Relaxed structures: AlTaO4

Shear strain was applied to AlTaO4 between [100] and [001]. The strain is the decrease of the right angle between them, in hundredths of a radian. Indices refer to the conventional cell of the ordered crystal (Cmmm). On the tetragonal axes of the simpler crystal in which Al and Ta aren't told apart, [001] is of the type <001> and [100] is of the type <110>. Only the atoms relaxed in the strained cells.

AlTaO4 (Cmmm), +1.8% shear strain between [100] and [001], relaxed in PBE (VASP):
{"group": "C2/m", "cell": {"a": 6.44, "b": 6.589, "c": 3.004, "beta": 91.03}, "sites": [["Al", "2c", 0, 0, 0.5], ["O", "4h", 0, 0.2995, 0.5], ["O", "4i", 0.1915, 0, 0.999], ["Ta", "2b", 0, 0.5, 0]]}

AlTaO4 (Cmmm), +3.6% shear strain between [100] and [001], relaxed in PBE (VASP):
{"group": "C2/m", "cell": {"a": 6.441, "b": 6.589, "c": 3.005, "beta": 92.06}, "sites": [["Al", "2c", 0, 0, 0.5], ["O", "4h", 0, 0.2994, 0.5], ["O", "4i", 0.1916, 0, 0.9981], ["Ta", "2b", 0, 0.5, 0]]}

AlTaO4 (Cmmm), +5.4% shear strain between [100] and [001], relaxed in PBE (VASP):
{"group": "C2/m", "cell": {"a": 6.442, "b": 6.589, "c": 3.005, "beta": 93.09}, "sites": [["Al", "2c", 0, 0, 0.5], ["O", "4h", 0, 0.2994, 0.5], ["O", "4i", 0.1918, 0, 0.9974], ["Ta", "2b", 0, 0.5, 0]]}
